Tetragonal Y2Cu8Al3Ga from first principles

Y2Cu8Al3Ga was derived from YCu4Al2 (I4/mmm) by replacing 25% of the Al by Ga in an ordered pattern.

Structure relaxed by r2SCAN in the program VASP. Relaxed separately: PBEsol (VASP) and the machine-learned potential SevenNet-l3i5.

Computing times, on virtual CPUs of a shared Intel Xeon server
Method | k-points | One run
r2SCAN (VASP) | 7×6×6 | 3 min on 16 CPUs
PBEsol (VASP) | 7×6×6 | 3 min on 4 CPUs
SevenNet-l3i5 | n/a | 1 s on 1 CPU
One run is the wall time to compute the 14-atom cell from scratch, at fixed geometry with those k-points, plus any analysis of its bands, orbitals and charges, which differs between methods.

Optical values are for the mean permittivity over polarisations, from direct transitions, broadened by 0.1 eV or more, and lack excitons, local fields and phonons. They have a k-mesh of their own (10×8×8), which can leave them a few per cent off. Free electrons have Gaussian fillings of 0.2 eV here, and an assumed damping of 0.1 eV. In tests on known metals, the reflectance of orange or red light was typically 5 points off, but up to 30 in coloured ones such as copper and gold. In tests on known crystals, the index and extinction at 193 nm were typically 0.1 off, and at times 0.6. The density of states is a broadened average over interpolated bands, and can be 20% or more from the value at the Fermi level itself.

data_Y2Cu8Al3Ga
_symmetry_space_group_name_H-M 'P-4m2'
_symmetry_Int_Tables_number 115
_cell_length_a 6.361
_cell_length_b 6.361
_cell_length_c 5.085
_cell_angle_alpha 90
_cell_angle_beta 90
_cell_angle_gamma 90
loop_
_atom_site_label
_atom_site_fract_x
_atom_site_fract_y
_atom_site_fract_z
Ga1 0.5 0.5 0.5
Al1 0 0 0
Al2 0 0 0.5
Al3 0.5 0.5 0
Cu1 0.3096 0.1895 0.2462
Y1 0 0.5 0.2529

At 0 K, SevenNet-l3i5 finds no imaginary vibration in a supercell of 28 atoms. Its r2SCAN energy of mixing from YCu4Al2 and YCu4Ga2 in the I4/mmm structure is −4 meV/atom.

Property | r2SCAN | PBEsol | SevenNet-l3i5
Formation energy (eV/atom) | −0.358 | −0.344 | −0.340
Volume per atom (Å³) | 14.70 | 14.50 | 15.05
Reflectance at 589 nm (%) | 52.0 | 52.2 | n/a
Refractive index at 589 nm | 2.96 | 3.27 | n/a
Extinction coefficient at 193 nm | 1.98 | 1.92 | n/a
Bulk modulus (GPa) | n/a | n/a | 111
Density of states within 0.4 eV of E_F (states/eV per atom) | 0.34 | 0.35 | n/a

It has no band gap in r2SCAN.